Relaxed structures: Y6GaSb2

One point defect at a time was put into Y6GaSb2: Sb vacancy; Ga-on-Sb antisite. The perfect cell has 27 atoms. Its lattice was held, and the atoms relaxed.

Y6GaSb2 (P31m), relaxed in r2SCAN (VASP):
{"group": "P31m", "cell": {"a": 8.229, "c": 4.304}, "sites": [["Ga", "1a", 0, 0, 0.0002], ["Sb", "2b", "1/3", "2/3", 0.4998], ["Y", "3c", 0, 0.3977, 0], ["Y", "3c", 0, 0.7496, 0.5]]}

Y6GaSb2 (started in P31m), relaxed in PBEsol (GPAW):
{"group": "P-62m", "cell": {"a": 8.137, "c": 4.196}, "sites": [["Ga", "1a", 0, 0, 0], ["Sb", "2d", "1/3", "2/3", 0.5], ["Y", "3f", 0, 0.4044, 0], ["Y", "3g", 0, 0.751, 0.5]]}

A neutral Sb vacancy in Y6GaSb2 (P31m), 27-atom cell, relaxed in r2SCAN (VASP):
{"group": "R3", "cell": {"a": 14.253, "c": 12.912}, "sites": [["Ga", "9b", 0.012, 0.3399, 0.3329], ["Sb", "3a", 0, 0, 0.1691], ["Sb", "3a", 0, 0, 0.8292], ["Sb", "9b", 0.0019, 0.6678, 0.5006], ["Y", "9b", 0.0767, 0.4939, 0.8269], ["Y", "9b", 0.0784, 0.2343, 0.5007], ["Y", "9b", 0.0787, 0.2496, 0.8394], ["Y", "9b", 0.194, 0.7367, 0.3403], ["Y", "9b", 0.1948, 0.7324, 0.9886], ["Y", "9b", 0.1966, 0.734, 0.6713]]}

A neutral Sb vacancy in Y6GaSb2 (P31m), 27-atom cell, relaxed in PBEsol (GPAW):
{"group": "R3", "cell": {"a": 14.093, "c": 12.588}, "sites": [["Ga", "9b", 0.014, 0.3339, 0.3334], ["Sb", "3a", 0, 0, 0.1655], ["Sb", "3a", 0, 0, 0.8309], ["Sb", "9b", 0.0005, 0.6658, 0.1673], ["Y", "9b", 0.0779, 0.2333, 0.5056], ["Y", "9b", 0.0782, 0.2517, 0.8387], ["Y", "9b", 0.0787, 0.4966, 0.8227], ["Y", "9b", 0.1933, 0.7343, 0.3433], ["Y", "9b", 0.1947, 0.7299, 0.6675], ["Y", "9b", 0.1961, 0.7292, 0.9893]]}

A neutral Ga-on-Sb antisite in Y6GaSb2 (P31m), 27-atom cell, relaxed in r2SCAN (VASP):
{"group": "R3", "cell": {"a": 14.253, "c": 12.912}, "sites": [["Ga", "3a", 0, 0, 0.5003], ["Ga", "9b", 0.0054, 0.3346, 0.3334], ["Sb", "3a", 0, 0, 0.1638], ["Sb", "3a", 0, 0, 0.8354], ["Sb", "9b", 0.0004, 0.6676, 0.8333], ["Y", "9b", 0.0823, 0.4988, 0.5026], ["Y", "9b", 0.0827, 0.2395, 0.5007], ["Y", "9b", 0.0827, 0.5, 0.83], ["Y", "9b", 0.197, 0.1297, 0.3323], ["Y", "9b", 0.1997, 0.1309, 0.6674], ["Y", "9b", 0.2002, 0.7357, 0.6672]]}

A neutral Ga-on-Sb antisite in Y6GaSb2 (P31m), 27-atom cell, relaxed in PBEsol (GPAW):
{"group": "R3", "cell": {"a": 14.093, "c": 12.588}, "sites": [["Ga", "3a", 0, 0, 0.4996], ["Ga", "9b", 0.008, 0.3365, 0.3334], ["Sb", "3a", 0, 0, 0.1639], ["Sb", "3a", 0, 0, 0.8358], ["Sb", "9b", 0.0001, 0.6672, 0.8332], ["Y", "9b", 0.0821, 0.499, 0.8284], ["Y", "9b", 0.0822, 0.2399, 0.5003], ["Y", "9b", 0.0824, 0.4985, 0.5047], ["Y", "9b", 0.1954, 0.1325, 0.3311], ["Y", "9b", 0.1979, 0.7319, 0.668], ["Y", "9b", 0.1981, 0.133, 0.6678]]}
